Relaxed structures: V4SnC2Se

Films of V4SnC2Se with (11-20) faces were cut to different thicknesses. Each has the bulk's composition, and bare surfaces. Indices refer to the conventional cell of the ordered crystal (P-6m2). The in-plane lattice was held at the bulk's, and all atoms relaxed.

The (11-20) surface of V4SnC2Se (P-6m2), 4.6 Å film, relaxed in r2SCAN:
24
Lattice="11.9425 0 0 0 5.4638 0 0 0 16.0981" pbc="T T F"
Se 5.971 1.296 5.82
Sn 0 2.354 6.496
C 3.229 4.497 6.601
C 8.714 4.497 6.601
V 4.361 2.963 6.777
V 7.582 2.963 6.777
V 2.184 0.661 6.908
V 9.759 0.661 6.908
V 4.257 0.114 8.049
V 7.685 0.114 8.049
C 3.268 1.913 8.049
C 8.674 1.913 8.049
V 2.16 3.58 8.049
V 9.782 3.58 8.049
Se 5.971 4.017 8.049
Sn 0 5.089 8.049
V 2.184 0.661 9.19
V 9.759 0.661 9.19
V 4.361 2.963 9.321
V 7.582 2.963 9.321
C 3.229 4.497 9.497
C 8.714 4.497 9.497
Sn 0 2.354 9.602
Se 5.971 1.296 10.278

The (11-20) surface of V4SnC2Se (P-6m2), 4.6 Å film, relaxed in PBEsol:
24
Lattice="11.9954 0 0 0 5.3698 0 0 0 16.0981" pbc="T T F"
Se 5.998 1.122 5.961
Sn 0 2.365 6.51
C 3.278 4.458 6.615
C 8.718 4.458 6.615
V 4.367 2.884 6.729
V 7.628 2.884 6.729
V 2.199 0.695 6.923
V 9.797 0.695 6.923
V 4.36 0.114 8.049
V 7.635 0.114 8.049
C 3.322 1.88 8.049
C 8.674 1.88 8.049
V 2.211 3.56 8.049
V 9.784 3.56 8.049
Se 5.998 3.813 8.049
Sn 0 5.028 8.049
V 2.199 0.695 9.175
V 9.797 0.695 9.175
V 4.367 2.884 9.369
V 7.628 2.884 9.369
C 3.278 4.458 9.483
C 8.718 4.458 9.483
Sn 0 2.365 9.588
Se 5.998 1.122 10.137

The (11-20) surface of V4SnC2Se (P-6m2), 6.2 Å film, relaxed in r2SCAN:
32
Lattice="11.9425 0 0 0 5.4638 0 0 0 17.6472" pbc="T T F"
Se 5.971 1.151 5.833
Sn 0 2.482 6.414
C 3.216 4.456 6.529
C 8.727 4.456 6.529
V 2.35 0.739 6.682
V 9.592 0.739 6.682
V 4.228 2.807 6.693
V 7.715 2.807 6.693
Sn 0 5.337 7.864
V 4.237 0.059 7.994
V 7.706 0.059 7.994
C 3.221 1.908 8.093
C 8.722 1.908 8.093
V 2.213 3.709 8.103
Se 5.971 3.741 8.057
V 9.73 3.709 8.103
V 2.213 0.977 9.545
V 9.73 0.977 9.545
Se 5.971 1.009 9.591
C 3.221 4.64 9.554
C 8.722 4.64 9.554
V 4.237 2.791 9.653
V 7.706 2.791 9.653
Sn 0 2.606 9.783
V 4.228 0.075 10.955
V 7.715 0.075 10.955
V 2.35 3.471 10.965
V 9.592 3.471 10.965
C 3.216 1.724 11.118
C 8.727 1.724 11.118
Sn 0 5.214 11.233
Se 5.971 3.883 11.814

The (11-20) surface of V4SnC2Se (P-6m2), 6.2 Å film, relaxed in PBEsol:
32
Lattice="11.9954 0 0 0 5.3698 0 0 0 17.6472" pbc="T T F"
Se 5.998 1.083 5.948
Sn 0 2.483 6.392
C 3.217 4.433 6.585
C 8.779 4.433 6.585
V 2.295 0.764 6.706
V 9.701 0.764 6.706
V 4.241 2.764 6.721
V 7.755 2.764 6.721
Sn 0 5.266 7.898
Se 5.998 3.658 8.044
V 4.286 0.038 8.058
V 7.71 0.038 8.058
C 3.218 1.832 8.098
C 8.777 1.832 8.098
V 2.197 3.613 8.1
V 9.798 3.613 8.1
V 2.197 0.929 9.547
V 9.798 0.929 9.547
C 3.218 4.517 9.549
C 8.777 4.517 9.549
Se 5.998 0.973 9.603
V 4.286 2.723 9.589
V 7.71 2.723 9.589
Sn 0 2.581 9.749
V 4.241 0.079 10.926
V 7.755 0.079 10.926
V 2.295 3.449 10.941
V 9.701 3.449 10.941
C 3.217 1.748 11.062
C 8.779 1.748 11.062
Sn 0 5.168 11.256
Se 5.998 3.768 11.7

The (11-20) surface of V4SnC2Se (P-6m2), 7.7 Å film, relaxed in r2SCAN:
40
Lattice="11.9425 0 0 0 5.4638 0 0 0 19.1963" pbc="T T F"
Se 5.971 1.183 5.792
Sn 0 2.459 6.318
C 3.204 4.465 6.51
C 8.738 4.465 6.51
V 2.35 0.725 6.653
V 9.592 0.725 6.653
V 4.194 2.806 6.678
V 7.748 2.806 6.678
Sn 0 5.374 7.856
V 4.199 0.016 8.038
V 7.743 0.016 8.038
Se 5.971 3.744 7.961
C 3.199 1.872 8.089
C 8.743 1.872 8.089
V 2.188 3.69 8.081
V 9.755 3.69 8.081
V 2.253 0.949 9.598
V 9.689 0.949 9.598
Se 5.971 0.983 9.598
Sn 0 2.626 9.598
V 4.227 2.816 9.598
V 7.715 2.816 9.598
C 3.186 4.604 9.598
C 8.757 4.604 9.598
C 3.199 1.872 11.108
C 8.743 1.872 11.108
V 2.188 3.69 11.115
V 9.755 3.69 11.115
V 4.199 0.016 11.159
V 7.743 0.016 11.159
Se 5.971 3.744 11.236
Sn 0 5.374 11.341
V 2.35 0.725 12.543
V 9.592 0.725 12.543
V 4.194 2.806 12.518
V 7.748 2.806 12.518
C 3.204 4.465 12.687
C 8.738 4.465 12.687
Sn 0 2.459 12.878
Se 5.971 1.183 13.405

The (11-20) surface of V4SnC2Se (P-6m2), 7.7 Å film, relaxed in PBEsol:
40
Lattice="11.9954 0 0 0 5.3698 0 0 0 19.1963" pbc="T T F"
Se 5.998 1.079 5.966
Sn 0 2.47 6.333
C 3.197 4.431 6.577
C 8.799 4.431 6.577
V 2.299 0.749 6.703
V 9.697 0.749 6.703
V 4.212 2.769 6.724
V 7.784 2.769 6.724
Sn 0 5.276 7.884
Se 5.998 3.649 7.986
V 4.262 0.023 8.068
V 7.733 0.023 8.068
C 3.206 1.82 8.11
C 8.789 1.82 8.11
V 2.188 3.612 8.118
V 9.807 3.612 8.118
V 2.238 0.913 9.598
V 9.758 0.913 9.598
Se 5.998 0.956 9.598
Sn 0 2.589 9.598
V 4.252 2.738 9.598
V 7.744 2.738 9.598
C 3.208 4.516 9.598
C 8.788 4.516 9.598
V 4.262 0.023 11.128
V 7.733 0.023 11.128
C 3.206 1.82 11.086
C 8.789 1.82 11.086
V 2.188 3.612 11.079
V 9.807 3.612 11.079
Se 5.998 3.649 11.21
Sn 0 5.276 11.312
V 2.299 0.749 12.493
V 9.697 0.749 12.493
V 4.212 2.769 12.472
V 7.784 2.769 12.472
C 3.197 4.431 12.619
C 8.799 4.431 12.619
Sn 0 2.47 12.863
Se 5.998 1.079 13.23
